PtWO4 (P2/c)

This crystal was built from NiWO4 (P2/c) by replacing Ni by Pt.

VASP relaxed the cell in PBE, with PBE PAW potentials (O, W_sv, Pt), a 520 eV cutoff, Gaussian smearing of 0.1 eV. A copy was also relaxed with the machine-learned potential PET-OMat-S.

Computing times, on virtual CPUs of a shared server
Method | k-points | One run
PBE (VASP) | 7×5×6 | 2.3 min on 4 CPUs
PET-OMat-S | n/a | under 1 s on 1 CPU
One run is the wall time to compute the 12-atom cell from scratch, at fixed geometry with those k-points, plus any analysis of its bands, orbitals and charges, which differs between methods.

A machine-learned potential finds that this structure, once disturbed, distorts and gains at least 128 meV per atom. The density of states is a broadened average over interpolated bands, and can be 20% or more from the value at the Fermi level itself.

Property | PBE | PET-OMat-S
Formation energy (eV/atom) | −1.269 | n/a
Volume per atom (Å³) | 12.13 | 12.38
Density of states within 0.4 eV of E_F (states/eV per atom) | 0.40 | n/a

It has no band gap in PBE, and the states at the Fermi level are mainly Pt d and O p.

At 0 K, PET-OMat-S finds it unstable against strain.

The crystal is monoclinic (P2/c). Its primitive cell in fractional coordinates:
a, b, c = 4.768, 6.051, 5.05 Å; α, β, γ = 90°, 87.19°, 90°
O 0.2541 0.3553 0.0883
O 0.7459 0.3553 0.4117
O 0.7459 0.6447 0.9117
O 0.2541 0.6447 0.5883
O 0.2156 0.8979 0.0621
O 0.7844 0.8979 0.4379
O 0.2156 0.1021 0.5621
O 0.7844 0.1021 0.9379
Pt 0.5 0.3423 0.75
Pt 0.5 0.6577 0.25
W 0 0.158 0.25
W 0 0.842 0.75